Relaxed structures: Pb2LaNbO6

In Pb2LaNbO6, every La atom was replaced by Sc, Y or Bi. Each began in the structure of Pb2LaNbO6, and the atoms and the lattice relaxed within its symmetry.

Pb2LaNbO6 (C2/m), unstable to distortion according to a learned potential, relaxed in HSE06 (VASP):
{"group": "C2/m", "cell": {"a": 10.009, "b": 5.878, "c": 6.306, "beta": 123.1}, "sites": [["La", "2a", 0, 0, 0], ["Nb", "2d", 0, 0.5, 0.5], ["O", "4i", 0.2179, 0.5, 0.7933], ["O", "8j", 0.0651, 0.2596, 0.3439], ["Pb", "4i", 0.2365, 0, 0.684]]}

Pb2ScNbO6 (C2/m), unstable to distortion according to a learned potential, relaxed in PBEsol (VASP):
{"group": "C2/m", "cell": {"a": 9.848, "b": 5.708, "c": 5.762, "beta": 125.52}, "sites": [["Nb", "2d", 0, 0.5, 0.5], ["O", "4i", 0.2423, 0.5, 0.8081], ["O", "8j", 0.038, 0.2551, 0.2961], ["Pb", "4i", 0.2491, 0, 0.7365], ["Sc", "2a", 0, 0, 0]]}

Pb2ScNbO6 (C2/m), unstable to distortion according to a learned potential, relaxed in HSE06 (VASP):
{"group": "C2/m", "cell": {"a": 9.87, "b": 5.727, "c": 5.768, "beta": 125.43}, "sites": [["Nb", "2d", 0, 0.5, 0.5], ["O", "4i", 0.2413, 0.5, 0.8015], ["O", "8j", 0.0356, 0.256, 0.2946], ["Pb", "4i", 0.2486, 0, 0.7354], ["Sc", "2a", 0, 0, 0]]}

Pb2YNbO6 (C2/m), unstable to distortion according to a learned potential, relaxed in PBEsol (VASP):
{"group": "C2/m", "cell": {"a": 9.984, "b": 5.829, "c": 5.935, "beta": 124.98}, "sites": [["Nb", "2d", 0, 0.5, 0.5], ["O", "4i", 0.2318, 0.5, 0.8164], ["O", "8j", 0.053, 0.2594, 0.3207], ["Pb", "4i", 0.2463, 0, 0.7223], ["Y", "2a", 0, 0, 0]]}

Pb2YNbO6 (C2/m), held on the lattice of Pb2LaNbO6, relaxed in r2SCAN (VASP):
{"group": "C2/m", "cell": {"a": 10.049, "b": 5.898, "c": 6.284, "beta": 123.31}, "sites": [["Nb", "2d", 0, 0.5, 0.5], ["O", "4i", 0.2285, 0.5, 0.7708], ["O", "8j", 0.048, 0.256, 0.3187], ["Pb", "4i", 0.2343, 0, 0.6735], ["Y", "2a", 0, 0, 0]]}

Pb2YNbO6 (C2/m), held on the lattice of Pb2LaNbO6, relaxed in PBEsol (VASP):
{"group": "C2/m", "cell": {"a": 10.006, "b": 5.881, "c": 6.199, "beta": 123.38}, "sites": [["Nb", "2d", 0, 0.5, 0.5], ["O", "4i", 0.2285, 0.5, 0.7798], ["O", "8j", 0.0497, 0.2566, 0.3188], ["Pb", "4i", 0.2364, 0, 0.6807], ["Y", "2a", 0, 0, 0]]}

Pb2YNbO6 (C2/m), held on the lattice of Pb2LaNbO6, relaxed in HSE06 (VASP):
{"group": "C2/m", "cell": {"a": 10.008, "b": 5.877, "c": 6.308, "beta": 123.09}, "sites": [["Nb", "2d", 0, 0.5, 0.5], ["O", "4i", 0.2356, 0.5, 0.7112], ["O", "8j", 0.0165, 0.2518, 0.2958], ["Pb", "4i", 0.2137, 0, 0.6353], ["Y", "2a", 0, 0, 0]]}
